Relaxed structures: MgZnCl4

Sheets with different numbers of (100) layers were taken from layered MgZnCl4, stacked as in the bulk. Indices refer to the conventional cell of the ordered crystal (C2/m). On the hexagonal axes of the simpler crystal in which Mg and Zn aren't told apart, (100) is of the type {0001}. Each sheet stands free in vacuum, and its atoms and in-plane lattice relaxed.

A sheet of MgZnCl4 (C2/m), 4 layers, relaxed in PBE+D3(BJ) (Quantum ESPRESSO):
24
Lattice="6.2098 0 0 0 3.5889 0 0 0 33.2912" pbc="T T F"
Cl 2.058 0 6.475
Cl 5.195 1.794 6.482
Zn 0.002 0 7.858
Mg 3.105 1.794 7.864
Cl 4.156 0 9.244
Cl 1.014 1.794 9.236
Cl 0.019 0 12.35
Cl 3.089 1.794 12.342
Mg 4.138 0 13.723
Zn 1.033 1.794 13.722
Cl 2.047 0 15.095
Cl 5.187 1.794 15.103
Cl 4.121 0 18.189
Cl 1.052 1.794 18.196
Zn 2.065 0 19.57
Mg 5.17 1.794 19.568
Cl 0.009 0 20.949
Cl 3.079 1.794 20.942
Cl 5.153 1.794 24.047
Cl 2.084 0 24.055
Mg 6.203 0 25.427
Zn 3.096 1.794 25.433
Cl 4.113 0 26.809
Cl 1.04 1.794 26.816
